Crystal record: TbNi4C (P6/mmm)

The starting structure is that of CeCo4B (P6/mmm), with Ce replaced by Tb, Co replaced by Ni, and B replaced by C.

VASP relaxed the atoms and the lattice in PBE, with PBE PAW potentials (C, Ni_pv, Tb_3), a 520 eV cutoff, Gaussian smearing of 0.1 eV and 6×6×4 k-points along the computed cell's own vectors. The spins are collinear and spin–orbit coupling is left out, so no moment has an orbital part. An atom's moment is the part within a sphere round it, so the atoms' moments needn't add up to the cell's.

Computing times, on virtual CPUs of a shared server
Method | k-points | Work | Runs | Total CPU time
PBE (VASP) | 6×6×4 | 1 cell of 12 atoms, relaxed | 6 | 6.9 h
A total includes any relaxation, mostly from another method's geometry, and further runs for band edges, spin states, other properties or references, whose cells and meshes can differ.

The 4f electrons of Tb are frozen in the core, as in Tb³⁺, so no computed moment includes theirs. By Hund's rules the free ion has 9 μB, from spin and orbit together, and a crystal's field can lower that. The PBE formation energy is against the pure elements, each relaxed by the same method, and has no fitted corrections. In a test on known compounds, such values lay typically 0.05 eV per atom from measured enthalpies, and over 0.18 in one case of ten. It doesn't show whether the crystal is stable against other compounds.

The crystal is hexagonal, P6/mmm (No. 191), with a = 5.008 Å, c = 6.760 Å. These and the sites are of the conventional cell, and the computed one has 12 atoms.

Element | Site | Position | Spin moment in PBE, without the 4f electrons of Tb (μB)
C | 2d | 1/3, 2/3, 1/2 | 0.00
Ni | 2c | 1/3, 2/3, 0 | 0.00
Ni | 6i | 0, 1/2, 0.3029 | 0.00
Tb | 1b | 0, 0, 1/2 | 0.00
Tb | 1a | 0, 0, 0 | 0.00

Property | Method and value
Net spin moment of the 12-atom cell, without the 4f electrons of Tb | PBE gives 0.00 μB
Formation energy | PBE gives −0.265 eV/atom
Volume | PBE gives 12.24 Å³ per atom

In PBE the state given has no atom with a moment of 0.1 μB or more, and no gap or one of under 0.1 eV. Its spins started with sizes of 1.5 μB on Ni. The crystal was first relaxed from a start with parallel spins, and two other patterns of signs were then tried at that geometry. Both ended with much the same moments as the first. An order that wasn't tried may lie lower. The relaxation kept the symmetry of the atoms and their starting spins. Any distortions of under 0.02 Å were then averaged out.